Crystal record: SrZn2GeSi (I4mm)

This crystal was derived from SrAg2GeSi (I4mm) by replacing Ag by Zn.

How was it computed?
The geometry is from r2SCAN (our DFT code, 500 eV cutoff) under symmetry constraints. Values from PBEsol (our DFT code) follow a separate relaxation.

Computing times, on virtual CPUs of a shared AMD EPYC server
Method | k-points | One run
r2SCAN (our DFT code) | 9×9×9 | 55 s on 1 CPU
PBEsol (our DFT code) | 9×9×9 | 24 s on 1 CPU
MS-PBEl (VASP) | 9×9×9 | not given
r2SCAN+D3(BJ) (GPAW) | 9×9×9 | not given
HSE06 (our DFT code) | 7×7×7 | 52 s on 4 CPUs
HISS (our DFT code) | 7×7×7 | 48 s on 4 CPUs
One run is the wall time to compute the 5-atom cell from scratch, at fixed geometry with those k-points, plus any analysis of its bands, orbitals and charges, which differs between methods.

The plasma energy is the unscreened one, from the bands' slopes on the Fermi surface, which was sampled on a fine grid of its own, and not on the k-mesh. It is not the plasmon's energy, which is shifted by transitions between bands. Among metals that have been measured, Drude fits to optical data mostly come within 10% of such values for simple and noble metals. They are up to about 40% lower for transition metals and their compounds, and lower still for strongly correlated ones. The mean over directions is a root mean square. The product ρλ of resistivity and mean free path follows from the Fermi surface alone, which was sampled on a fine grid of its own, and not on the k-mesh. It assumes one mean free path λ for all electrons, and gives neither ρ nor λ by itself. The smaller it is, the less resistivity a thin film's or wire's surfaces add. As a guide to real films it is rough: among metals that have been measured, fits to resistivity against thickness match it for some, and are larger for most, at times tenfold. The mean over directions is a harmonic one, and can be far from the value in any one direction: here the values in the basal plane and along c differ by a factor of up to 1.6.

Where are the atoms?
The crystal is tetragonal (I4mm). Its primitive cell in fractional coordinates:
a, b, c = 4.364, 4.364, 6.001 Å; α, β, γ = 111.32°, 111.32°, 90°
Si 0.3777 0.3777 0.7555
Ge 0.6164 0.6164 0.2328
Sr 0.0009 0.0009 0.0018
Zn 0.7525 0.2525 0.505
Zn 0.2525 0.7525 0.505

What does the calculation predict?
Property | r2SCAN | PBEsol
Formation energy (eV/atom) | −0.386 | −0.370
Volume per atom (Å³) | 19.60 | 19.13
Drude plasma energy (mean over directions), in eV | 3.85 | 4.02
Resistivity times mean free path, ρλ (mean over directions), in 10⁻¹⁶ Ω m² | 29.0 | 25.4

It has no band gap in r2SCAN. It has none in HSE06 or HISS either.

What is known of its stability?
At 0 K, PBEsol finds a vibration that is very soft or unstable.